Computed properties of Al2PBi (R-3m)

This crystal was derived from In2PSb (R-3m; itself made from InSb by substitution) by replacing In by Al, then replacing Sb by Bi.

Method
Structure relaxed by PBEsol in our DFT code. Relaxed separately: the machine-learned potential SevenNet-l3i5, r2SCAN (our DFT code) and LDA (GPAW).

Computing times, on virtual CPUs of a shared Intel Xeon (Granite Rapids) server
Method | k-points | One run
PBEsol (our DFT code) | 11×11×11 | 30 s on 1 CPU
LDA (GPAW) | 11×11×11 | not given
r2SCAN (our DFT code) | 11×11×11 | 55 s on 1 CPU
SevenNet-l3i5 | n/a | under 1 s on 1 CPU
One run is the wall time to compute the 4-atom cell from scratch, at fixed geometry with those k-points, plus any analysis of its bands, orbitals and charges, which differs between methods.

The density of states is a broadened average over interpolated bands, and can be 20% or more from the value at the Fermi level itself. PBEsol: This metal's shear constants change too much with the k-mesh or smearing to give. The formation energy's elemental references include orthorhombic P. The Fermi velocity is from interpolated bands, which at times puts it 10 to 20% too low.

Structure
Trigonal, R-3m (No. 166, hexagonal axes), with a = 3.690 Å, c = 20.836 Å
P 3b (0, 0, 1/2)
Al 6c (0, 0, 0.2316)
Bi 3a (0, 0, 0)

Properties
Property | PBEsol | SevenNet-l3i5 | r2SCAN | LDA
Formation energy (eV/atom) | −0.104 | −0.089 | −0.062 | −0.126
Volume per atom (Å³) | 20.47 | 21.40 | 20.75 | 20.03
Bulk modulus (GPa) | n/a | 67 | n/a | n/a
Density of states at E_F (states/eV per atom) | 0.41 | n/a | 0.38 | 0.39
Highest phonon at Γ (cm⁻¹) | 292 | 277 | 294 | n/a
Mean Fermi velocity (10⁵ m/s) | 9.9 | n/a | 9.9 | 9.9

It has no band gap in PBEsol, and the states at the Fermi level are mainly Bi p and Al s.

Stability
At 0 K, PBEsol finds no imaginary vibration at the zone centre, though SevenNet-l3i5 finds it unstable, with imaginary vibration in a supercell of 32 atoms (down to 68i cm⁻¹).